Relaxed structures: Co

Hydrostatic pressure was applied to Co. The atoms and the lattice relaxed at each pressure.

Co (Fm-3m), at 5 GPa, spin-polarized, relaxed in PBEsol (GPAW):
{"group": "Fm-3m", "cell": {"a": 3.454}, "sites": [["Co", "4a", 0, 0, 0]]}

Co (Fm-3m), at 5 GPa, spin-polarized, relaxed in PBE (VASP):
{"group": "Fm-3m", "cell": {"a": 3.489}, "sites": [["Co", "4a", 0, 0, 0]]}

Co (Fm-3m), at 5 GPa, spin-polarized, relaxed in r2SCAN (VASP):
{"group": "Fm-3m", "cell": {"a": 3.485}, "sites": [["Co", "4a", 0, 0, 0]]}

Co (Fm-3m), at 10 GPa, spin-polarized, relaxed in PBEsol (GPAW):
{"group": "Fm-3m", "cell": {"a": 3.434}, "sites": [["Co", "4a", 0, 0, 0]]}

Co (Fm-3m), at 10 GPa, spin-polarized, relaxed in PBE (VASP):
{"group": "Fm-3m", "cell": {"a": 3.466}, "sites": [["Co", "4a", 0, 0, 0]]}

Co (Fm-3m), at 10 GPa, spin-polarized, relaxed in r2SCAN (VASP):
{"group": "Fm-3m", "cell": {"a": 3.461}, "sites": [["Co", "4a", 0, 0, 0]]}

Co (Fm-3m), at 20 GPa, spin-polarized, relaxed in PBEsol (GPAW):
{"group": "Fm-3m", "cell": {"a": 3.398}, "sites": [["Co", "4a", 0, 0, 0]]}

Co (Fm-3m), at 20 GPa, spin-polarized, relaxed in PBE (VASP):
{"group": "Fm-3m", "cell": {"a": 3.425}, "sites": [["Co", "4a", 0, 0, 0]]}

Co (Fm-3m), at 20 GPa, spin-polarized, relaxed in r2SCAN (VASP):
{"group": "Fm-3m", "cell": {"a": 3.42}, "sites": [["Co", "4a", 0, 0, 0]]}
